Relaxed structures: Au3Bi3In2Sn

Biaxial strain was applied to Au3Bi3In2Sn in the (0001) plane. Positive strain is tensile. Indices refer to the conventional cell of the ordered crystal (P3m1). The atoms and the rest of the lattice relaxed, so that the only stress is the imposed one.

Au3Bi3In2Sn (P3m1), +1% biaxial strain in the (0001) plane, relaxed in PBE (VASP):
{"group": "P3m1", "cell": {"a": 4.874, "c": 12.104}, "sites": [["Au", "1a", 0, 0, 0.9796], ["Au", "1b", "1/3", "2/3", 0.3423], ["Au", "1c", "2/3", "1/3", 0.6777], ["Bi", "1a", 0, 0, 0.2446], ["Bi", "1b", "1/3", "2/3", 0.0779], ["Bi", "1c", "2/3", "1/3", 0.4269], ["In", "1b", "1/3", "2/3", 0.5919], ["In", "1c", "2/3", "1/3", 0.9128], ["Sn", "1a", 0, 0, 0.7463]]}

Au3Bi3In2Sn (P3m1), +2% biaxial strain in the (0001) plane, relaxed in PBE (VASP):
{"group": "P3m1", "cell": {"a": 4.922, "c": 11.944}, "sites": [["Au", "1a", 0, 0, 0.9807], ["Au", "1b", "1/3", "2/3", 0.3421], ["Au", "1c", "2/3", "1/3", 0.6773], ["Bi", "1a", 0, 0, 0.2454], ["Bi", "1b", "1/3", "2/3", 0.0778], ["Bi", "1c", "2/3", "1/3", 0.4252], ["In", "1b", "1/3", "2/3", 0.5922], ["In", "1c", "2/3", "1/3", 0.9144], ["Sn", "1a", 0, 0, 0.7449]]}

Au3Bi3In2Sn (P3m1), +3% biaxial strain in the (0001) plane, relaxed in PBE (VASP):
{"group": "P3m1", "cell": {"a": 4.97, "c": 11.781}, "sites": [["Au", "1a", 0, 0, 0.9815], ["Au", "1b", "1/3", "2/3", 0.342], ["Au", "1c", "2/3", "1/3", 0.677], ["Bi", "1a", 0, 0, 0.2466], ["Bi", "1b", "1/3", "2/3", 0.0773], ["Bi", "1c", "2/3", "1/3", 0.4234], ["In", "1b", "1/3", "2/3", 0.5929], ["In", "1c", "2/3", "1/3", 0.9162], ["Sn", "1a", 0, 0, 0.7431]]}

Au3Bi3In2Sn (P3m1), +3% biaxial strain in the (0001) plane, other dimensions held, relaxed in PBE (VASP):
{"group": "P3m1", "cell": {"a": 4.97, "c": 12.267}, "sites": [["Au", "1a", 0, 0, 0.9796], ["Au", "1b", "1/3", "2/3", 0.3422], ["Au", "1c", "2/3", "1/3", 0.6776], ["Bi", "1a", 0, 0, 0.2446], ["Bi", "1b", "1/3", "2/3", 0.0788], ["Bi", "1c", "2/3", "1/3", 0.4255], ["In", "1b", "1/3", "2/3", 0.5917], ["In", "1c", "2/3", "1/3", 0.9127], ["Sn", "1a", 0, 0, 0.7472]]}
